Computed properties of Ti3Cu2AgAl9 (R3)

Ti3Cu2AgAl9 was derived from TiCuAl3 (P3m1; itself made from Cu2Al3 by substitution) by replacing 33.3% of the Cu by Ag in an ordered pattern.

We optimised the atoms and lattice with plane-wave r2SCAN in VASP, keeping the symmetry. For comparison we relaxed it with the machine-learned potential MACE-MPA-0.

Computing times, on virtual CPUs of a shared Intel Xeon server
Method | k-points | One run
r2SCAN (VASP) | 6×6×6 | not given
r2SCAN (GPAW) | 6×6×6 | 8.1 min on 8 CPUs
OFR2 (VASP) | 6×6×6 | not given
MACE-MPA-0 | n/a | under 1 s on 1 CPU
One run is the wall time to compute the 15-atom cell from scratch, at fixed geometry with those k-points, plus any analysis of its bands, orbitals and charges, which differs between methods.

The density of states is a broadened average over interpolated bands, and can be 20% or more from the value at the Fermi level itself. The k-mesh alone can make changes of about 3% in the density of states, so its trend here is hardly resolved.

Formation energy (eV/atom): r2SCAN gives −0.099, MACE-MPA-0 gives −0.090
Volume per atom (Å³): r2SCAN gives 16.95, MACE-MPA-0 gives 17.00
Density of states within 0.4 eV of E_F (states/eV per atom): r2SCAN gives 0.55

It has no band gap in r2SCAN, and the states at the Fermi level are mainly Ti d. The force field EAM disagrees on the volume per atom, giving 18.22 Å³.

At 0 K, MACE-MPA-0 finds it unstable, with imaginary vibration at the zone centre (down to 61i cm⁻¹). Its r2SCAN energy of mixing from TiCuAl3 and TiAgAl3 in the P3m1 structure is +4 meV/atom.

data_Ti3Cu2AgAl9
_symmetry_space_group_name_H-M 'R3'
_symmetry_Int_Tables_number 146
_cell_length_a 7.317
_cell_length_b 7.317
_cell_length_c 16.449
_cell_angle_alpha 90
_cell_angle_beta 90
_cell_angle_gamma 120
loop_
_atom_site_label
_atom_site_fract_x
_atom_site_fract_y
_atom_site_fract_z
Al1 0.002 0.6584 0.0181
Al2 0 0 0.2113
Al3 0 0 0.5362
Al4 0 0 0.8648
Al5 0.0019 0.3416 0.1189
Ti1 0.3408 0.0028 0.282
Ag1 0 0 0.0506
Cu1 0 0 0.3749
Cu2 0 0 0.7051